Computed properties of Sc8AlInN10 (P4/m)

This crystal was modelled from Sc4InN5 (I4/m; itself made from ScN by substitution) by replacing 50% of the In by Al in an ordered pattern.

How was it computed?
PBEsol: plane-wave DFT (VASP), gave the structure
MACE-MPA-0: machine-learned potential, relaxed for itself
rSCAN: meta-GGA DFT (VASP), at the PBEsol geometry

Computing times, on virtual CPUs of a shared server
Method | k-points | One run
PBEsol (VASP) | 5×3×3 | 2.5 min on 2 CPUs
rSCAN (VASP) | 5×3×3 | 5.7 min on 2 CPUs
MACE-MPA-0 | n/a | 1 s on 1 CPU
One run is the wall time to compute the 20-atom cell from scratch, at fixed geometry with those k-points, plus any analysis of its bands, orbitals and charges, which differs between methods.

Where are the atoms?
The crystal is tetragonal, P4/m (No. 83), with a = 7.049 Å, c = 4.468 Å. Its sites are N 4k (0.100, 0.290, 1/2), 4j (0.397, 0.190, 0), 1a (0, 0, 0), 1d (1/2, 1/2, 1/2); Sc 4j (0.099, 0.296, 0), 4k (0.398, 0.197, 1/2); Al 1b (0, 0, 1/2); In 1c (1/2, 1/2, 0). Sc has 6 N at 2.15 to 2.30 Å; Al has 6 N at 2.16 to 2.23 Å; In has 6 N at 2.23 to 2.30 Å.

What is known of its stability?
At 0 K, MACE-MPA-0 finds it unstable, with imaginary vibration at the zone centre (down to 132i cm⁻¹). Its PBEsol energy of mixing from Sc4InN5 and Sc4AlN5 in the I4/m structure is +10 meV/atom.

What does the calculation predict?
Property | Method and value
Band gap (eV) | PBEsol gives 0.53, rSCAN gives 0.98
Formation energy (eV/atom) | PBEsol gives −1.735, MACE-MPA-0 gives −1.621
Volume per atom (Å³) | PBEsol gives 11.10, MACE-MPA-0 gives 11.30
Bulk modulus (GPa) | MACE-MPA-0 gives 200
Harmonic-mean hole mass (m_e) | PBEsol gives 0.40, rSCAN gives 0.41

In PBEsol the gap is nearly direct in this ordered cell; the valence edge is mainly N p; the conduction edge is mainly Sc d.